Tetragonal MgLaRu2Ge2 from first principles

The starting structure is a calculated one from the Open Quantum Materials Database.

We optimised the atoms and lattice with plane-wave r2SCAN in our DFT code, keeping the symmetry. For comparison we relaxed it with the hybrid HSE06 (our DFT code).

Computing times, on virtual CPUs of a shared AMD EPYC server
Method | k-points | One run
r2SCAN (our DFT code) | 9×9×6 | 49 s on 1 CPU
rMS-RPBEl (VASP) | 9×9×6 | not given
r2SCAN+rVV10 (VASP) | 9×9×6 | not given
HSE06 (our DFT code) | 7×7×5 | 46 s on 4 CPUs
PBEsol+DMFT (w2dynamics) | 10×10×6 | not given
One run is the wall time to compute the 6-atom cell from scratch, at fixed geometry with those k-points, plus any analysis of its bands, orbitals and charges, which differs between methods. DMFT's k-points and times are for primitive cells, which can have fewer atoms, and one run covers its bands and all the iterations of its loop.

The plasma energy is the unscreened one, from the bands' slopes on the Fermi surface, which was sampled on a fine grid of its own, and not on the k-mesh. It is not the plasmon's energy, which is shifted by transitions between bands. Among metals that have been measured, Drude fits to optical data mostly come within 10% of such values for simple and noble metals. They are up to about 40% lower for transition metals and their compounds, and lower still for strongly correlated ones. The mean over directions is a root mean square. The resistivity is only the part that phonons cause in a perfect, ordered crystal, by the Boltzmann equation with harmonic phonons and no thermal expansion. In tests, half of 74 compounds measured 1.1 to 2 times r2SCAN's value, or 1.2 to 2.1 times PBEsol's, in part from their defects. A quarter measured more, carbides often several times as much, and a few about a third less than was computed. The mean over directions is the inverse of the mean conductivity, and is near a polycrystal's value. HSE06 tends to make a metal's bands too wide and its moments too large, so a GGA is often nearer to measurement.

The crystal is tetragonal, P4mm (No. 99), with a = 4.304 Å, c = 6.467 Å. Its sites are Mg 1b (1/2, 1/2, 0.374); Ge 1a (0, 0, 0.479), 1b (1/2, 1/2, 0.860); Ru 2c (0, 1/2, 0.659); La 1a (0, 0, 0.001).

Property | Method and value
Formation energy (eV/atom) | r2SCAN gives −0.580, HSE06 gives −0.678
Volume per atom (Å³) | r2SCAN gives 19.96, HSE06 gives 19.81
Resistivity from phonons at 300 K (mean over directions), in μΩ cm | r2SCAN gives 59.8
Drude plasma energy (mean over directions), in eV | r2SCAN gives 2.87

It has no band gap in r2SCAN. It has none in HSE06 either. Dynamical mean-field theory (PBEsol+DMFT in w2dynamics; U = 4.7 eV and J = 0.62 eV on Ru d; no 4f states) describes the paramagnet at 600 K. Such results depend on U and J. The paramagnet is a Fermi liquid. It has a mass enhancement of 1.1 and no large unscreened d moment.

At 0 K, r2SCAN finds no imaginary vibration in a supercell of 108 atoms.